Relaxed structures: Ti2InN

In Ti2InN, one In atom in 8 was replaced by Be, Gd or Er. All runs used one cell of 32 atoms, in which the atoms and the lattice relaxed.

Be substituting for In in Ti2InN (P63/mmc), 1 in 8, relaxed in PBEsol (our DFT code):
{"group": "P-6m2", "cell": {"a": 6.079, "c": 13.778}, "sites": [["Be", "1a", 0, 0, 0], ["In", "1f", "2/3", "1/3", 0.5], ["In", "3j", 0.5008, 0.0015, 0], ["In", "3k", 0.1668, 0.3336, 0.5], ["N", "2h", "1/3", "2/3", 0.2457], ["N", "6n", 0.333, 0.1665, 0.248], ["Ti", "2g", 0, 0, 0.3277], ["Ti", "2i", "2/3", "1/3", 0.1697], ["Ti", "6n", 0.0014, 0.5007, 0.3274], ["Ti", "6n", 0.1642, 0.3283, 0.167]]}

Be substituting for In in Ti2InN (P63/mmc), 1 in 8, relaxed in r2SCAN (VASP):
{"group": "P-6m2", "cell": {"a": 6.118, "c": 13.921}, "sites": [["Be", "1a", 0, 0, 0], ["In", "1f", "2/3", "1/3", 0.5], ["In", "3j", 0.5009, 0.0017, 0], ["In", "3k", 0.1668, 0.3336, 0.5], ["N", "2h", "1/3", "2/3", 0.2457], ["N", "6n", 0.3332, 0.1666, 0.2478], ["Ti", "2g", 0, 0, 0.3283], ["Ti", "2i", "2/3", "1/3", 0.169], ["Ti", "6n", 0.0014, 0.5007, 0.328], ["Ti", "6n", 0.164, 0.328, 0.1662]]}

Be substituting for In in Ti2InN (P63/mmc), 1 in 8, relaxed in HSE06 (our DFT code):
{"group": "P-6m2", "cell": {"a": 6.081, "c": 13.868}, "sites": [["Be", "1a", 0, 0, 0], ["In", "1f", "2/3", "1/3", 0.5], ["In", "3j", 0.5007, 0.0014, 0], ["In", "3k", 0.1668, 0.3336, 0.5], ["N", "2h", "1/3", "2/3", 0.2455], ["N", "6n", 0.3332, 0.1666, 0.2477], ["Ti", "2g", 0, 0, 0.3276], ["Ti", "2i", "2/3", "1/3", 0.1696], ["Ti", "6n", 0.0015, 0.5007, 0.3273], ["Ti", "6n", 0.164, 0.328, 0.167]]}

Gd substituting for In in Ti2InN (P63/mmc), 1 in 8, spin-polarized, relaxed in PBEsol (our DFT code):
{"group": "P-6m2", "cell": {"a": 6.126, "c": 14.016}, "sites": [["Gd", "1a", 0, 0, 0], ["In", "1f", "2/3", "1/3", 0.5], ["In", "3j", 0.006, 0.503, 0], ["In", "3k", 0.1673, 0.3345, 0.5], ["N", "2h", "1/3", "2/3", 0.2532], ["N", "6n", 0.3345, 0.1672, 0.2533], ["Ti", "2g", 0, 0, 0.3323], ["Ti", "2i", "2/3", "1/3", 0.1709], ["Ti", "6n", 0.1658, 0.3315, 0.1767], ["Ti", "6n", 0.5009, 0.0019, 0.3306]]}

Gd substituting for In in Ti2InN (P63/mmc), 1 in 8, spin-polarized, relaxed in r2SCAN (VASP):
{"group": "P-6m2", "cell": {"a": 6.168, "c": 14.193}, "sites": [["Gd", "1a", 0, 0, 0], ["In", "1f", "2/3", "1/3", 0.5], ["In", "3j", 0.0065, 0.5032, 0], ["In", "3k", 0.1673, 0.3346, 0.5], ["N", "2h", "1/3", "2/3", 0.2544], ["N", "6n", 0.3345, 0.1672, 0.2537], ["Ti", "2g", 0, 0, 0.3333], ["Ti", "2i", "2/3", "1/3", 0.1703], ["Ti", "6n", 0.1659, 0.3317, 0.1764], ["Ti", "6n", 0.5012, 0.0024, 0.3316]]}

Gd substituting for In in Ti2InN (P63/mmc), 1 in 8, spin-polarized, relaxed in HSE06 (our DFT code) (doubtful):
{"group": "P-6m2", "cell": {"a": 6.119, "c": 14.214}, "sites": [["Gd", "1a", 0, 0, 0], ["In", "1f", "2/3", "1/3", 0.5], ["In", "3j", 0.0062, 0.5031, 0], ["In", "3k", 0.1673, 0.3345, 0.5], ["N", "2h", "1/3", "2/3", 0.2553], ["N", "6n", 0.3339, 0.1669, 0.2541], ["Ti", "2g", 0, 0, 0.3334], ["Ti", "2i", "2/3", "1/3", 0.1718], ["Ti", "6n", 0.1659, 0.3317, 0.1773], ["Ti", "6n", 0.5015, 0.003, 0.3316]]}
